Relaxed structures: Ti3InC

The amount of Mg in Ti3InC was varied, by putting it in place of one In atom in cells of 40 and 20 atoms. In each cell the atoms and the lattice relaxed.

Mg substituting for In in Ti3InC (Pm-3m), 12.5% Mg, relaxed in PBEsol (VASP):
{"group": "Pm-3m", "cell": {"a": 8.403}, "sites": [["C", "8g", 0.2495, 0.2495, 0.2495], ["In", "1b", 0.5, 0.5, 0.5], ["In", "3c", 0, 0.5, 0.5], ["In", "3d", 0, 0, 0.5], ["Mg", "1a", 0, 0, 0], ["Ti", "12i", 0, 0.251, 0.251], ["Ti", "12j", 0.2506, 0.2506, 0.5]]}

Mg substituting for In in Ti3InC (Pm-3m), 25% Mg, relaxed in PBEsol (VASP):
{"group": "Im-3m", "cell": {"a": 8.406}, "sites": [["C", "8c", 0.25, 0.25, 0.25], ["In", "6b", 0, 0, 0.5], ["Mg", "2a", 0, 0, 0], ["Ti", "24h", 0, 0.2504, 0.2504]]}
